Relaxed structures: GeSi2N4

In GeSi2N4, one N atom in 16 (site 4 of 8) was replaced by C, O or Se. All runs used one cell of 28 atoms, in which the atoms and the lattice relaxed.

C substituting for N (site 4 of 8) in GeSi2N4 (Pm), 1 in 16, spin-polarized, relaxed in PBEsol (Quantum ESPRESSO):
28
Lattice="0 -5.9713 0 7.7922 0 -0.017 3.8814 2.9857 6.7433" pbc="T T T"
N 5.233 -2.983 0.259
N 5.233 -0.003 0.259
Si 5.232 -4.478 1.172
Si 5.237 -1.493 1.178
Si 2.279 -4.478 1.539
Si 2.305 -1.493 1.626
N 1.483 -2.995 2.049
N 1.483 0.009 2.049
N 6.677 -4.478 2.12
N 6.694 -1.493 2.102
N 3.878 -4.478 2.247
N 3.908 -1.493 2.288
Ge 7.547 -2.986 2.686
Ge 7.547 0 2.686
Si 4.157 -1.493 4
Si 4.156 1.493 3.972
N 4.962 -2.984 4.466
N 7.739 -2.96 4.505
N 4.962 -0.002 4.466
N 7.739 -0.026 4.505
N 10.383 -1.493 4.73
N 10.386 1.493 4.725
Ge 9.441 -2.987 5.18
Ge 9.441 0.001 5.18
Si 6.349 -2.953 5.553
Si 6.349 -0.032 5.553
N 6.289 -1.493 6.524
C 6.342 1.493 6.55

O substituting for N (site 4 of 8) in GeSi2N4 (Pm), 1 in 16, relaxed in PBEsol (Quantum ESPRESSO):
28
Lattice="0 -5.9821 0 7.8239 0 -0.0131 3.9006 2.991 6.7127" pbc="T T T"
N 5.272 -2.989 0.271
N 5.272 -0.002 0.271
Si 5.27 -4.487 1.176
Si 5.28 -1.496 1.176
Si 2.307 -4.487 1.547
Si 2.307 -1.496 1.597
N 1.488 -2.986 1.983
N 1.488 -0.005 1.983
N 6.712 -4.487 2.123
N 6.71 -1.496 2.133
N 3.904 -4.487 2.246
N 3.911 -1.496 2.242
Ge 7.585 -2.991 2.681
Ge 7.585 0 2.681
Si 4.174 -1.496 3.971
Si 4.17 1.496 3.966
N 4.979 -2.994 4.469
N 7.767 -2.995 4.513
N 4.979 0.003 4.469
N 7.767 0.004 4.513
N 10.419 -1.496 4.685
N 10.422 1.496 4.69
Ge 9.487 -2.992 5.163
Ge 9.487 0.001 5.163
Si 6.374 -2.928 5.528
Si 6.374 -0.063 5.528
N 6.326 -1.496 6.514
O 6.329 1.496 6.511

Se substituting for N (site 4 of 8) in GeSi2N4 (Pm), 1 in 16, relaxed in PBEsol (Quantum ESPRESSO):
28
Lattice="0 -6.0355 0 7.7465 0 0.1073 3.9664 3.0178 7.0244" pbc="T T T"
N 5.351 -3.019 0.338
N 5.351 0.001 0.338
Si 5.327 -4.527 1.27
Si 5.356 -1.509 1.262
Si 2.335 -4.527 1.726
Si 2.326 -1.509 2.015
N 3.957 -4.527 2.335
N 6.738 -4.527 2.302
N 3.99 -1.509 2.347
N 6.75 -1.509 2.317
N 1.579 -3.057 2.351
N 1.579 0.039 2.351
Ge 7.544 -3.03 2.983
Ge 7.544 0.012 2.983
Si 4.24 -1.509 4.076
Si 4.187 1.509 4.068
N 4.997 -3.017 4.503
N 4.997 0 4.503
N 7.765 -3.042 4.822
N 7.765 0.025 4.822
N 10.388 -1.509 4.934
N 10.409 1.509 5.014
Ge 9.488 -3.022 5.495
Ge 9.488 0.005 5.495
Si 6.29 -2.702 5.661
Si 6.29 -0.316 5.661
Se 5.627 1.509 6.896
N 6.324 -1.509 6.976
